Relaxed structures: Ba2ScSnO6

In Ba2ScSnO6, every Sn atom was replaced by Ti, Zr or Hf. Each began in the structure of Ba2ScSnO6, and the atoms and the lattice relaxed within its symmetry.

Ba2ScSnO6 (Fm-3m), relaxed in LDA (Quantum ESPRESSO):
{"group": "Fm-3m", "cell": {"a": 8.209}, "sites": [["Ba", "8c", 0.25, 0.25, 0.25], ["O", "24e", 0, 0, 0.2509], ["Sc", "4a", 0, 0, 0], ["Sn", "4b", 0, 0, 0.5]]}

Ba2ScSnO6 (Fm-3m), relaxed in OFR2 (VASP):
{"group": "Fm-3m", "cell": {"a": 8.288}, "sites": [["Ba", "8c", 0.25, 0.25, 0.25], ["O", "24e", 0, 0, 0.2514], ["Sc", "4a", 0, 0, 0], ["Sn", "4b", 0, 0, 0.5]]}

Ba2ScSnO6 (Fm-3m), relaxed in LAK (VASP):
{"group": "Fm-3m", "cell": {"a": 8.39}, "sites": [["Ba", "8c", 0.25, 0.25, 0.25], ["O", "24e", 0, 0, 0.2528], ["Sc", "4a", 0, 0, 0], ["Sn", "4b", 0, 0, 0.5]]}

Ba2ScTiO6 (Fm-3m), relaxed in PBEsol (VASP):
{"group": "Fm-3m", "cell": {"a": 8.121}, "sites": [["Ba", "8c", 0.25, 0.25, 0.25], ["O", "24e", 0, 0, 0.2582], ["Sc", "4a", 0, 0, 0], ["Ti", "4b", 0, 0, 0.5]]}

Ba2ScTiO6 (Fm-3m), relaxed in LDA (Quantum ESPRESSO):
{"group": "Fm-3m", "cell": {"a": 8.054}, "sites": [["Ba", "8c", 0.25, 0.25, 0.25], ["O", "24e", 0, 0, 0.2579], ["Sc", "4a", 0, 0, 0], ["Ti", "4b", 0, 0, 0.5]]}

Ba2ScTiO6 (Fm-3m), relaxed in OFR2 (VASP):
{"group": "Fm-3m", "cell": {"a": 8.131}, "sites": [["Ba", "8c", 0.25, 0.25, 0.25], ["O", "24e", 0, 0, 0.2582], ["Sc", "4a", 0, 0, 0], ["Ti", "4b", 0, 0, 0.5]]}

Ba2ScZrO6 (Fm-3m), relaxed in LDA (Quantum ESPRESSO):
{"group": "Fm-3m", "cell": {"a": 8.27}, "sites": [["Ba", "8c", 0.25, 0.25, 0.25], ["O", "24e", 0, 0, 0.25], ["Sc", "4a", 0, 0, 0], ["Zr", "4b", 0, 0, 0.5]]}

Ba2ScZrO6 (Fm-3m), relaxed in OFR2 (VASP):
{"group": "Fm-3m", "cell": {"a": 8.349}, "sites": [["Ba", "8c", 0.25, 0.25, 0.25], ["O", "24e", 0, 0, 0.2504], ["Sc", "4a", 0, 0, 0], ["Zr", "4b", 0, 0, 0.5]]}

Ba2ScHfO6 (Fm-3m), relaxed in LDA (Quantum ESPRESSO):
{"group": "Fm-3m", "cell": {"a": 8.241}, "sites": [["Ba", "8c", 0.25, 0.25, 0.25], ["Hf", "4b", 0, 0, 0.5], ["O", "24e", 0, 0, 0.251], ["Sc", "4a", 0, 0, 0]]}

Ba2ScHfO6 (Fm-3m), relaxed in OFR2 (VASP):
{"group": "Fm-3m", "cell": {"a": 8.312}, "sites": [["Ba", "8c", 0.25, 0.25, 0.25], ["Hf", "4b", 0, 0, 0.5], ["O", "24e", 0, 0, 0.2517], ["Sc", "4a", 0, 0, 0]]}

Ba2ScHfO6 (Fm-3m), relaxed in LAK (VASP):
{"group": "Fm-3m", "cell": {"a": 8.427}, "sites": [["Ba", "8c", 0.25, 0.25, 0.25], ["Hf", "4b", 0, 0, 0.5], ["O", "24e", 0, 0, 0.2525], ["Sc", "4a", 0, 0, 0]]}

Ba2ScTiO6 (Fm-3m), held on the lattice of Ba2ScSnO6, relaxed in r2SCAN (VASP):
{"group": "Fm-3m", "cell": {"a": 8.329}, "sites": [["Ba", "8c", 0.25, 0.25, 0.25], ["O", "24e", 0, 0, 0.2592], ["Sc", "4a", 0, 0, 0], ["Ti", "4b", 0, 0, 0.5]]}

Ba2ScTiO6 (Fm-3m), held on the lattice of Ba2ScSnO6, relaxed in PBEsol (VASP):
{"group": "Fm-3m", "cell": {"a": 8.283}, "sites": [["Ba", "8c", 0.25, 0.25, 0.25], ["O", "24e", 0, 0, 0.2589], ["Sc", "4a", 0, 0, 0], ["Ti", "4b", 0, 0, 0.5]]}

Ba2ScTiO6 (Fm-3m), held on the lattice of Ba2ScSnO6, relaxed in LDA (Quantum ESPRESSO):
{"group": "Fm-3m", "cell": {"a": 8.209}, "sites": [["Ba", "8c", 0.25, 0.25, 0.25], ["O", "24e", 0, 0, 0.2587], ["Sc", "4a", 0, 0, 0], ["Ti", "4b", 0, 0, 0.5]]}

Ba2ScTiO6 (Fm-3m), held on the lattice of Ba2ScSnO6, relaxed in OFR2 (VASP):
{"group": "Fm-3m", "cell": {"a": 8.288}, "sites": [["Ba", "8c", 0.25, 0.25, 0.25], ["O", "24e", 0, 0, 0.2589], ["Sc", "4a", 0, 0, 0], ["Ti", "4b", 0, 0, 0.5]]}
